Relaxed structures: MoS2

In MoS2, every Mo atom was replaced by V, Zr, Sn or Hf. Each began in the structure of MoS2, and the atoms and the lattice relaxed within its symmetry.

MoS2 (P-6m2), unstable to distortion according to a learned potential, relaxed in r2SCAN+D3(BJ) (VASP):
{"group": "P-6m2", "cell": {"a": 3.169, "c": 19.069}, "sites": [["Mo", "1a", 0, 0, 0], ["Mo", "2h", "1/3", "2/3", 0.3235], ["S", "2g", 0, 0, 0.242], ["S", "2g", 0, 0, 0.405], ["S", "2h", "1/3", "2/3", 0.0815]]}

MoS2 (P-6m2), unstable to distortion according to a learned potential, relaxed in LDA (GPAW):
{"group": "P-6m2", "cell": {"a": 3.118, "c": 18.773}, "sites": [["Mo", "1a", 0, 0, 0], ["Mo", "2h", "1/3", "2/3", 0.3207], ["S", "2g", 0, 0, 0.238], ["S", "2g", 0, 0, 0.4033], ["S", "2h", "1/3", "2/3", 0.0827]]}

VS2 (P-6m2), spin-polarized, unstable to distortion according to a learned potential, relaxed in r2SCAN+D3(BJ) (VASP):
{"group": "P-6m2", "cell": {"a": 3.167, "c": 18.569}, "sites": [["S", "2g", 0, 0, 0.2448], ["S", "2g", 0, 0, 0.404], ["S", "2h", "1/3", "2/3", 0.0796], ["V", "1a", 0, 0, 0], ["V", "2h", "1/3", "2/3", 0.3244]]}

VS2 (P-6m2), spin-polarized, unstable to distortion according to a learned potential, relaxed in rev-vdW-DF2 (VASP):
{"group": "P-6m2", "cell": {"a": 3.156, "c": 18.288}, "sites": [["S", "2g", 0, 0, 0.2441], ["S", "2g", 0, 0, 0.4064], ["S", "2h", "1/3", "2/3", 0.0812], ["V", "1a", 0, 0, 0], ["V", "2h", "1/3", "2/3", 0.3254]]}

VS2 (P-6m2), spin-polarized, unstable to distortion according to a learned potential, relaxed in LDA (GPAW) (doubtful):
{"group": "P-6m2", "cell": {"a": 3.098, "c": 17.498}, "sites": [["S", "2g", 0, 0, 0.2429], ["S", "2g", 0, 0, 0.4098], ["S", "2h", "1/3", "2/3", 0.0836], ["V", "1a", 0, 0, 0], ["V", "2h", "1/3", "2/3", 0.327]]}

ZrS2 (P-6m2), unstable to distortion according to a learned potential, relaxed in r2SCAN+D3(BJ) (VASP):
{"group": "P-6m2", "cell": {"a": 3.56, "c": 19.036}, "sites": [["S", "2g", 0, 0, 0.2421], ["S", "2g", 0, 0, 0.4062], ["S", "2h", "1/3", "2/3", 0.082], ["Zr", "1a", 0, 0, 0], ["Zr", "2h", "1/3", "2/3", 0.3242]]}

ZrS2 (P-6m2), unstable to distortion according to a learned potential, relaxed in rev-vdW-DF2 (VASP):
{"group": "P-6m2", "cell": {"a": 3.552, "c": 18.826}, "sites": [["S", "2g", 0, 0, 0.2409], ["S", "2g", 0, 0, 0.4081], ["S", "2h", "1/3", "2/3", 0.0836], ["Zr", "1a", 0, 0, 0], ["Zr", "2h", "1/3", "2/3", 0.3247]]}

ZrS2 (P-6m2), unstable to distortion according to a learned potential, relaxed in LDA (GPAW):
{"group": "P-6m2", "cell": {"a": 3.498, "c": 17.842}, "sites": [["S", "2g", 0, 0, 0.2381], ["S", "2g", 0, 0, 0.4119], ["S", "2h", "1/3", "2/3", 0.0868], ["Zr", "1a", 0, 0, 0], ["Zr", "2h", "1/3", "2/3", 0.3253]]}

SnS2 (P-6m2), unstable to distortion according to a learned potential, relaxed in r2SCAN+D3(BJ) (VASP):
{"group": "P-6m2", "cell": {"a": 3.57, "c": 19.185}, "sites": [["S", "2g", 0, 0, 0.2359], ["S", "2g", 0, 0, 0.4027], ["S", "2h", "1/3", "2/3", 0.0834], ["Sn", "1a", 0, 0, 0], ["Sn", "2h", "1/3", "2/3", 0.3193]]}

SnS2 (P-6m2), unstable to distortion according to a learned potential, relaxed in rev-vdW-DF2 (VASP):
{"group": "P-6m2", "cell": {"a": 3.606, "c": 18.73}, "sites": [["S", "2g", 0, 0, 0.2304], ["S", "2g", 0, 0, 0.4033], ["S", "2h", "1/3", "2/3", 0.0865], ["Sn", "1a", 0, 0, 0], ["Sn", "2h", "1/3", "2/3", 0.317]]}

SnS2 (P-6m2), unstable to distortion according to a learned potential, relaxed in LDA (GPAW):
{"group": "P-6m2", "cell": {"a": 3.551, "c": 17.957}, "sites": [["S", "2g", 0, 0, 0.2245], ["S", "2g", 0, 0, 0.4025], ["S", "2h", "1/3", "2/3", 0.0892], ["Sn", "1a", 0, 0, 0], ["Sn", "2h", "1/3", "2/3", 0.314]]}

HfS2 (P-6m2), relaxed in r2SCAN+D3(BJ) (VASP) (doubtful: two programs disagree under rev-vdW-DF2):
{"group": "P-6m2", "cell": {"a": 3.513, "c": 19.131}, "sites": [["Hf", "1a", 0, 0, 0], ["Hf", "2h", "1/3", "2/3", 0.3242], ["S", "2g", 0, 0, 0.243], ["S", "2g", 0, 0, 0.4052], ["S", "2h", "1/3", "2/3", 0.0811]]}

HfS2 (P-6m2), relaxed in rev-vdW-DF2 (VASP) (doubtful: two programs disagree under rev-vdW-DF2):
{"group": "P-6m2", "cell": {"a": 3.511, "c": 18.978}, "sites": [["Hf", "1a", 0, 0, 0], ["Hf", "2h", "1/3", "2/3", 0.3243], ["S", "2g", 0, 0, 0.2417], ["S", "2g", 0, 0, 0.4068], ["S", "2h", "1/3", "2/3", 0.0825]]}

HfS2 (P-6m2), relaxed in LDA (GPAW):
{"group": "P-6m2", "cell": {"a": 3.463, "c": 18.226}, "sites": [["Hf", "1a", 0, 0, 0], ["Hf", "2h", "1/3", "2/3", 0.324], ["S", "2g", 0, 0, 0.2388], ["S", "2g", 0, 0, 0.4089], ["S", "2h", "1/3", "2/3", 0.085]]}

VS2 (P-6m2), held on the lattice of MoS2, spin-polarized, relaxed in r2SCAN+D3(BJ) (VASP):
{"group": "P-6m2", "cell": {"a": 3.169, "c": 19.077}, "sites": [["S", "2g", 0, 0, 0.2446], ["S", "2g", 0, 0, 0.3999], ["S", "2h", "1/3", "2/3", 0.0776], ["V", "1a", 0, 0, 0], ["V", "2h", "1/3", "2/3", 0.3222]]}

VS2 (P-6m2), held on the lattice of MoS2, spin-polarized, relaxed in rev-vdW-DF2 (VASP):
{"group": "P-6m2", "cell": {"a": 3.167, "c": 19.1}, "sites": [["S", "2g", 0, 0, 0.2439], ["S", "2g", 0, 0, 0.3996], ["S", "2h", "1/3", "2/3", 0.0778], ["V", "1a", 0, 0, 0], ["V", "2h", "1/3", "2/3", 0.3216]]}

VS2 (P-6m2), held on the lattice of MoS2, spin-polarized, relaxed in LDA (GPAW) (doubtful):
{"group": "P-6m2", "cell": {"a": 3.118, "c": 18.791}, "sites": [["S", "2g", 0, 0, 0.235], ["S", "2g", 0, 0, 0.3911], ["S", "2h", "1/3", "2/3", 0.0779], ["V", "1a", 0, 0, 0], ["V", "2h", "1/3", "2/3", 0.3127]]}
